Relaxed structures: Na2LiGa3S3Se3

Films of Na2LiGa3S3Se3 with (10-10) faces were cut to different thicknesses. Each has the bulk's composition, and bare surfaces. Indices refer to the conventional cell of the ordered crystal (P31m). On the hexagonal axes of the simpler crystal in which Na and Li aren't told apart, (10-10) is of the type {11-20}. The in-plane lattice was held at the bulk's, and all atoms relaxed.

The (10-10) surface of Na2LiGa3S3Se3 (P31m), 5.6 Å film, relaxed in PBE (GPAW) (doubtful: the cells may differ in a second way, such as a distortion that only some of them made, so their differences needn't come from the stated change):
12
Lattice="6.4301 0 0 0 6.7254 0 0 0 16.7124" pbc="T T F"
Na 4.197 4.043 5.775
S 0.568 4.705 5.976
Se 4.086 1.165 6.121
Ga 5.962 6.479 6.767
Ga 3.251 0.57 8.356
Se 0.858 1.199 8.356
Li 0.486 3.918 8.356
S 4.357 5.243 8.356
Ga 5.962 6.479 9.946
Se 4.086 1.165 10.591
S 0.568 4.705 10.737
Na 4.197 4.043 10.937

The (10-10) surface of Na2LiGa3S3Se3 (P31m), 11.1 Å film, relaxed in PBE (GPAW) (doubtful: the cells may differ in a second way, such as a distortion that only some of them made, so their differences needn't come from the stated change):
24
Lattice="6.4301 0 0 0 6.7254 0 0 0 22.281" pbc="T T F"
Se 3.791 1.058 4.843
S 0.56 5.313 5.515
Na 4.962 3.412 5.857
Ga 2.178 0.07 6.356
Ga 5.345 6.704 6.379
Se 0.543 1.519 7.544
Li 1.417 4.152 7.512
S 3.708 5.358 7.474
Se 3.97 1.163 9.875
S 0.843 5.208 10.022
Na 5.64 3.209 10.938
Ga 5.623 6.549 11.096
Ga 2.408 6.549 11.185
Na 2.425 3.209 11.343
S 4.058 5.208 12.259
Se 0.755 1.163 12.406
Se 3.758 1.519 14.737
Li 4.632 4.152 14.769
S 0.493 5.358 14.807
Ga 5.393 0.07 15.925
Ga 2.13 6.704 15.902
Na 1.747 3.412 16.424
S 3.775 5.313 16.766
Se 0.576 1.058 17.438

The (10-10) surface of Na2LiGa3S3Se3 (P31m), 16.7 Å film, relaxed in PBE (GPAW) (doubtful: the cells may differ in a second way, such as a distortion that only some of them made, so their differences needn't come from the stated change):
36
Lattice="6.4301 0 0 0 6.7254 0 0 0 27.8496" pbc="T T F"
Se 2.947 1.928 3.398
S 6.191 6.1 4.302
Na 4.052 4.334 4.526
Ga 4.521 0.869 4.943
Ga 1.36 0.952 4.957
Se 6.096 2.461 6.009
S 2.908 6.479 6.254
Li 0.782 5.026 6.495
Na 5.199 2.986 8.737
S 1.117 4.331 8.929
Se 4.618 0.438 9.74
Ga 6.341 5.581 10.292
Na 2.063 3.194 11.306
S 4.786 4.206 11.633
Se 1.447 0.261 11.841
Ga 3.799 6.276 11.822
Se 4.831 0.508 13.925
Li 5.4 3.28 13.925
S 1.287 3.823 13.925
Ga 0.63 5.961 13.925
Se 1.447 0.261 16.008
Ga 3.799 6.276 16.028
S 4.786 4.206 16.217
Na 2.063 3.194 16.543
Ga 6.341 5.581 17.557
Se 4.618 0.438 18.11
S 1.117 4.331 18.92
Na 5.199 2.986 19.113
Li 0.782 5.026 21.355
S 2.908 6.479 21.595
Se 6.096 2.461 21.841
Ga 4.521 0.869 22.907
Ga 1.36 0.952 22.893
Na 4.052 4.334 23.323
S 6.191 6.1 23.548
Se 2.947 1.928 24.452
